InScPI (P4mm)

This crystal was built from InGaPI (P4mm; itself made from InTe by substitution) by replacing Ga by Sc.

We optimised the atoms and lattice with plane-wave rev-vdW-DF2 in VASP, keeping the symmetry.

Computing times, on virtual CPUs of a shared server
Method | k-points | One run
rev-vdW-DF2 (VASP) | 10×10×5 | 2 min on 2 CPUs
SCAN (VASP) | 10×10×5 | 12 min on 1 CPU
One run is the wall time to compute the 4-atom cell from scratch, at fixed geometry with those k-points, plus any analysis of its bands, orbitals and charges, which differs between methods.

A machine-learned potential finds that this structure, once disturbed, distorts and gains at least 151 meV per atom. The density of states is a broadened average over interpolated bands, and can be 20% or more from the value at the Fermi level itself. The orbitals' densities at the program's own Fermi level add up to more than the rev-vdW-DF2 density of states. Two such values in three are over 10% too low, and some by half. The formation energy's elemental references include the I2 molecule and orthorhombic P.

The crystal is tetragonal (P4mm). Its primitive cell in extended XYZ format, in Å:
4
Lattice="3.6876 0 0 0 3.6876 0 0 0 8.808" pbc="T T T"
P 1.844 1.844 1.394
Sc 0 0 1.322
In 0 0 4.318
I 1.844 1.844 6.178

Formation energy (eV/atom): rev-vdW-DF2 gives −0.679
Volume per atom (Å³): rev-vdW-DF2 gives 29.94
Density of states at E_F (states/eV per atom): rev-vdW-DF2 gives 0.10

It has no band gap in rev-vdW-DF2, and the states at the Fermi level are mainly Sc d and P p.